Relaxed structures: PtN2

In PtN2, a fraction x of the N atoms was replaced by P. Every composition used one cell of 12 atoms with 8 of these sites, and the atoms and the lattice relaxed.

PtN2 (Pa-3), relaxed in MS-PBEl (VASP):
{"group": "Pa-3", "cell": {"a": 4.821}, "sites": [["N", "8c", 0.0862, 0.5862, 0.9138], ["Pt", "4a", 0, 0, 0]]}

Pt4P3N5 (R3), relaxed in PBEsol (our DFT code):
{"group": "R3", "cell": {"a": 7.296, "c": 8.997}, "sites": [["N", "3a", 0, 0, 0.076], ["N", "3a", 0, 0, 0.9221], ["N", "9b", 0.1018, 0.7014, 0.3028], ["P", "9b", 0.0492, 0.2748, 0.3628], ["Pt", "3a", 0, 0, 0.5075], ["Pt", "9b", 0.0016, 0.5074, 0.4993]]}

Pt4P3N5 (R3), relaxed in r2SCAN (our DFT code):
{"group": "R3", "cell": {"a": 7.348, "c": 9.023}, "sites": [["N", "3a", 0, 0, 0.0753], ["N", "3a", 0, 0, 0.9234], ["N", "9b", 0.1025, 0.7028, 0.3031], ["P", "9b", 0.0515, 0.2758, 0.3624], ["Pt", "3a", 0, 0, 0.5056], ["Pt", "9b", 0.0016, 0.5053, 0.4997]]}

Pt4P3N5 (R3), relaxed in MS-PBEl (VASP):
{"group": "R3", "cell": {"a": 7.323, "c": 9.024}, "sites": [["N", "3a", 0, 0, 0.0778], ["N", "3a", 0, 0, 0.9204], ["N", "9b", 0.102, 0.7018, 0.3029], ["P", "9b", 0.05, 0.2751, 0.3627], ["Pt", "3a", 0, 0, 0.5068], ["Pt", "9b", 0.0015, 0.5066, 0.4994]]}

PtPN (P213), relaxed in PBEsol (our DFT code):
{"group": "P2_13", "cell": {"a": 5.255}, "sites": [["N", "4a", 0.097, 0.903, 0.403], ["P", "4a", 0.0877, 0.5877, 0.9123], ["Pt", "4a", 0.0059, 0.0059, 0.0059]]}

PtPN (P213), relaxed in r2SCAN (our DFT code):
{"group": "P2_13", "cell": {"a": 5.282}, "sites": [["N", "4a", 0.0961, 0.9039, 0.4039], ["P", "4a", 0.0859, 0.5859, 0.9141], ["Pt", "4a", 0.0036, 0.0036, 0.0036]]}

PtPN (P213), relaxed in MS-PBEl (VASP):
{"group": "P2_13", "cell": {"a": 5.273}, "sites": [["N", "4a", 0.0966, 0.9034, 0.4034], ["P", "4a", 0.0871, 0.5871, 0.9129], ["Pt", "4a", 0.005, 0.005, 0.005]]}

Pt2P3N (P21), relaxed in PBEsol (our DFT code):
{"group": "P2_1", "cell": {"a": 5.493, "b": 5.507, "c": 5.53, "beta": 90.98}, "sites": [["N", "2a", 0.096, 0.9065, 0.158], ["P", "2a", 0.0839, 0.5875, 0.6664], ["P", "2a", 0.3882, 0.3907, 0.136], ["P", "2a", 0.3908, 0.1114, 0.6369], ["Pt", "2a", 0.0005, 0.0034, 0.752], ["Pt", "2a", 0.4983, 0.0004, 0.2488]]}

Pt2P3N (P21), relaxed in MS-PBEl (VASP):
{"group": "P2_1", "cell": {"a": 5.51, "b": 5.522, "c": 5.548, "beta": 90.64}, "sites": [["N", "2a", 0.096, 0.9069, 0.1585], ["P", "2a", 0.0833, 0.5866, 0.6666], ["P", "2a", 0.3896, 0.3915, 0.1372], ["P", "2a", 0.3917, 0.1114, 0.6374], ["Pt", "2a", 0.0002, 0.0025, 0.7499], ["Pt", "2a", 0.4997, 0.5012, 0.7508]]}

PtP2 (Pa-3), relaxed in HSE06 (our DFT code):
{"group": "Pa-3", "cell": {"a": 5.695}, "sites": [["P", "8c", 0.1104, 0.6104, 0.8896], ["Pt", "4a", 0, 0, 0]]}

PtP2 (Pa-3), relaxed in MS-PBEl (VASP):
{"group": "Pa-3", "cell": {"a": 5.704}, "sites": [["P", "8c", 0.1102, 0.6102, 0.8898], ["Pt", "4a", 0, 0, 0]]}
